Crystal record: Ti2CuB2 (Cmmm)

The starting structure is a calculated one from the Open Quantum Materials Database.

Structure relaxed by r2SCAN in our DFT code. Relaxed separately: PBEsol (our DFT code).

Computing times, on virtual CPUs of a shared AMD EPYC server
Method | k-points | One run
r2SCAN (our DFT code) | 13×13×11 | 80 s on 1 CPU
PBEsol (our DFT code) | 13×13×11 | 48 s on 1 CPU
TPSS (VASP) | 13×13×11 | not given
TM (VASP) | 13×13×11 | not given
HSE06 (our DFT code) | 11×11×9 | 58 s on 6 CPUs
HSE12s (our DFT code) | 11×11×9 | 45 s on 6 CPUs
One run is the wall time to compute the 5-atom cell from scratch, at fixed geometry with those k-points, plus any analysis of its bands, orbitals and charges, which differs between methods.

The plasma energy is the unscreened one, from the bands' slopes on the Fermi surface, which was sampled on a fine grid of its own, and not on the k-mesh. It is not the plasmon's energy, which is shifted by transitions between bands. Among metals that have been measured, Drude fits to optical data mostly come within 10% of such values for simple and noble metals. They are up to about 40% lower for transition metals and their compounds, and lower still for strongly correlated ones. The mean over directions is a root mean square. The resistivity is only the part that phonons cause in a perfect, ordered crystal, by the Boltzmann equation with harmonic phonons and no thermal expansion. In tests, half of 74 compounds measured 1.1 to 2 times r2SCAN's value, or 1.2 to 2.1 times PBEsol's, in part from their defects. A quarter measured more, carbides often several times as much, and a few about a third less than was computed. The mean over directions is the inverse of the mean conductivity, and is near a polycrystal's value.

The crystal is orthorhombic (Cmmm). Its primitive cell in extended XYZ format, in Å:
5
Lattice="1.5036 -5.3974 0 1.5036 5.3974 0 0 0 3.3151" pbc="T T T"
B 1.504 -2.242 1.658
B 1.504 2.242 1.658
Ti 1.504 -3.888 0
Ti 1.504 3.888 0
Cu 1.504 0 1.658

Method | Formation energy (eV/atom) | Volume per atom (Å³) | Resistivity from phonons at 300 K (mean over directions), in μΩ cm | Drude plasma energy (mean over directions), in eV
r2SCAN | −0.715 | 10.76 | 17.5 | 3.92
PBEsol | −0.718 | 10.57 | 16.6 | 3.85

It has no band gap in r2SCAN, and the states at the Fermi level are mainly Ti d. It has none in HSE06 or HSE12s either.

At 0 K, r2SCAN finds no imaginary vibration in a supercell of 500 atoms.